InHgAsS3 (Cc)

This crystal was derived from AgHgAsS3 (Cc) by replacing Ag by In.

Method
Structure relaxed by PBE in the program Quantum ESPRESSO. Also run on that structure: the hybrid PBE0@PBE (GPAW). Relaxed separately: the machine-learned potential PET-MAD-S 1.6.

Computing times, on virtual CPUs of a shared server
Method | k-points | One run
PBE (Quantum ESPRESSO) | 5×5×4 | 3.3 min on 8 CPUs
r2SCAN+rVV10 (VASP) | 5×5×4 | not given
PBE0@PBE (GPAW) | 3×3×2 | not given
PET-MAD-S 1.6 | n/a | under 1 s on 1 CPU
One run is the wall time to compute the 12-atom cell from scratch, at fixed geometry with those k-points, plus any analysis of its bands, orbitals and charges, which differs between methods.

The PBE0@PBE k-mesh misses a band edge, which was reached by a step of 0.22 eV along the PBE bands. Spin-orbit coupling is left out of the properties listed below, though the crystal holds Hg. The formation energy's elemental references include the S8 molecule. In PBE, the conduction edge lies off the points of symmetry and was only roughly located, which at times puts the electron mass 10% or more off. In PBE, the valence edge lies off the points of symmetry and was only roughly located, which at times puts the hole mass 10% or more off.

Structure
The crystal is monoclinic (Cc). Its primitive cell in extended XYZ format, in Å:
12
Lattice="-6.8395 -0.055 -0.2104 3.2649 -6.0101 -0.2104 1.8772 3.1851 7.9411" pbc="T T T"
S 3.694 -1.443 7.155
S -3.99 0.94 3.184
S 2.064 -2.924 3.812
S -0.968 -1.504 3.198
S 0.092 0.017 7.169
S -4.496 -1.204 -0.159
As -2.017 0.33 6.217
As 0.327 -3.197 2.247
In -1.771 -3.654 5.589
In -3.278 -4.912 1.619
Hg 1.29 -1.568 5.719
Hg -2.935 -1.224 1.748

In has 5 S at 2.89 to 3.31 Å; As has 3 S at 2.27 to 2.35 Å.

Properties
Property | Method and value
Band gap (eV) | PBE gives 0.86, PBE0@PBE gives 2.08
Formation energy (eV/atom) | PBE gives −0.145, PET-MAD-S 1.6 gives −0.220
Volume per atom (Å³) | PBE gives 26.56, PET-MAD-S 1.6 gives 25.37
Harmonic-mean electron mass (m_e) | PBE gives 0.601
Harmonic-mean hole mass (m_e) | PBE gives 0.59

In PBE the gap is indirect; the valence edge is mainly S p and In s.

Stability
At 0 K, PET-MAD-S 1.6 finds it unstable against strain.